Mn5Ga (Cmmm)

The starting structure is a calculated one from the Alexandria database (agm001193324).

Method
Our DFT code relaxed the cell in PBEsol, with our DFT code's soft PAW datasets, plane waves to 420 eV, Gaussian smearing of 0.1 eV. That geometry also served for LDA (VASP). A copy was also relaxed with the machine-learned potential MACE-MPA-0.

Computing times, on virtual CPUs of a shared AMD EPYC server
Method | k-points | One run
PBEsol (our DFT code) | 10×10×10 | 92 s on 1 CPU
LDA (VASP) | 10×10×10 | not given
r2SCAN (VASP) | 10×10×10 | not given
MS-B86bl (VASP) | 10×10×10 | not given
MACE-MPA-0 | n/a | under 1 s on 1 CPU
PBEsol+DMFT (w2dynamics) | 10×12×12 | not given
One run is the wall time to compute the 6-atom cell from scratch, at fixed geometry with those k-points, plus any analysis of its bands, orbitals and charges, which differs between methods. DMFT's k-points and times are for primitive cells, which can have fewer atoms, and one run covers its bands and all the iterations of its loop.

The formation energy's elemental references include antiferromagnetic fcc Mn. The density of states is a broadened average over interpolated bands, and can be 20% or more from the value at the Fermi level itself. Bulk Mn5Ga was computed with parallel spins. At its relaxed geometry under PBEsol, the lower of two antiparallel starts ends within 15 meV per magnetic atom, so the true order is left open. The k-mesh alone can make changes of about 3% in the density of states, so its trend here is hardly resolved.

Structure
data_Mn5Ga
_symmetry_space_group_name_H-M 'Cmmm'
_symmetry_Int_Tables_number 65
_cell_length_a 3.817
_cell_length_b 9.155
_cell_length_c 3.816
_cell_angle_alpha 90
_cell_angle_beta 90
_cell_angle_gamma 90
loop_
_atom_site_label
_atom_site_fract_x
_atom_site_fract_y
_atom_site_fract_z
Mn1 0 0 0
Mn2 0 0.3224 0
Mn3 0 0.1777 0.5
Ga1 0 0.5 0.5

Properties
Property | Method and value
Formation energy (eV/atom) | PBEsol gives −0.070, MACE-MPA-0 gives −0.072
Spin moment per atom (μB) | PBEsol gives 0.56, LDA gives 0.54
Volume per atom (Å³) | PBEsol gives 11.11, MACE-MPA-0 gives 11.83
Bulk modulus (GPa) | PBEsol gives 225, MACE-MPA-0 gives 160
Density of states at E_F (states/eV per atom) | PBEsol gives 0.99, LDA gives 1.15

It has no band gap in PBEsol, and the states at the Fermi level are mainly Mn d. The hybrid HSE06 in our DFT code has no result, as its electronic state failed the program's own checks. Dynamical mean-field theory (PBEsol+DMFT in w2dynamics; U = 6 eV and J = 0.76 eV on Mn d) describes the paramagnet at 600 K. Such results depend on U and J. The paramagnet is a bad metal, in which d electrons of Mn scatter too strongly to form quasiparticles, so it has no mass enhancement. It has unscreened d moments of up to 2.8 μB.

Stability
At 0 K, PBEsol finds no imaginary vibration at the zone centre.